Relaxed structures: Sc3RhCo2

Films of Sc3RhCo2 were cut with (110) or (101) faces. Each has the bulk's composition, and bare surfaces. Indices refer to the conventional cell of the ordered crystal (P4/mmm). On the cubic axes of the simpler crystal in which Co and Rh aren't told apart, (110) is of the type {110} and (101) is of the type {310}. The in-plane lattice was held at the bulk's, and all atoms relaxed.

The (110) surface of Sc3RhCo2 (P4/mmm), 8.8 Å film, spin-polarized, relaxed in r2SCAN:
24
Lattice="9.5323 0 0 0 4.4655 0 0 0 19.6112" pbc="T T F"
Sc 3.182 2.233 6.409
Sc 6.351 2.233 6.409
Sc 0 2.233 6.508
Co 1.562 0 6.593
Rh 4.766 0 6.585
Co 7.97 0 6.593
Co 1.598 2.233 8.636
Co 7.935 2.233 8.636
Sc 0 0 8.719
Sc 3.133 0 8.69
Sc 6.4 0 8.69
Rh 4.766 2.233 8.665
Rh 4.766 0 10.946
Sc 0 2.233 10.893
Sc 3.133 2.233 10.921
Sc 6.4 2.233 10.921
Co 1.598 0 10.975
Co 7.935 0 10.975
Co 1.562 2.233 13.018
Rh 4.766 2.233 13.027
Co 7.97 2.233 13.018
Sc 0 0 13.104
Sc 3.182 0 13.202
Sc 6.351 0 13.202

The (110) surface of Sc3RhCo2 (P4/mmm), 8.8 Å film, spin-polarized, relaxed in PBEsol:
24
Lattice="9.3191 0 0 0 4.4074 0 0 0 19.6112" pbc="T T F"
Sc 3.064 2.204 6.424
Sc 6.255 2.204 6.424
Sc 0 2.204 6.525
Rh 4.66 0 6.611
Co 1.517 0 6.739
Co 7.802 0 6.739
Co 1.55 2.204 8.633
Co 7.769 2.204 8.633
Sc 0 0 8.742
Sc 3.045 0 8.7
Sc 6.274 0 8.7
Rh 4.66 2.204 8.665
Rh 4.66 0 10.947
Sc 0 2.204 10.869
Sc 3.045 2.204 10.911
Sc 6.274 2.204 10.911
Co 1.55 0 10.979
Co 7.769 0 10.979
Co 1.517 2.204 12.872
Co 7.802 2.204 12.872
Rh 4.66 2.204 13
Sc 0 0 13.086
Sc 3.064 0 13.187
Sc 6.255 0 13.187

The (101) surface of Sc3RhCo2 (P4/mmm), 11.8 Å film, spin-polarized, relaxed in r2SCAN:
24
Lattice="10.0416 0 0 0 3.1576 0 0 0 23.8532" pbc="T T F"
Sc 5.822 0 6.5
Co 1.307 1.579 6.538
Sc 9.11 0 7.414
Rh 4.041 1.579 7.456
Co 7.033 1.579 8.284
Sc 2 0 8.441
Co 9.998 1.579 9.363
Sc 5.072 0 9.462
Sc 8.014 0 10.397
Rh 3.01 1.579 10.462
Sc 0.922 0 11.397
Co 6.042 1.579 11.448
Co 8.99 1.579 12.405
Sc 4.069 0 12.456
Rh 1.981 1.579 13.391
Sc 7.019 0 13.456
Sc 9.961 0 14.391
Co 5.035 1.579 14.49
Sc 2.992 0 15.412
Co 8 1.579 15.569
Sc 5.923 0 16.439
Rh 0.95 1.579 16.397
Co 3.684 1.579 17.315
Sc 9.211 0 17.353
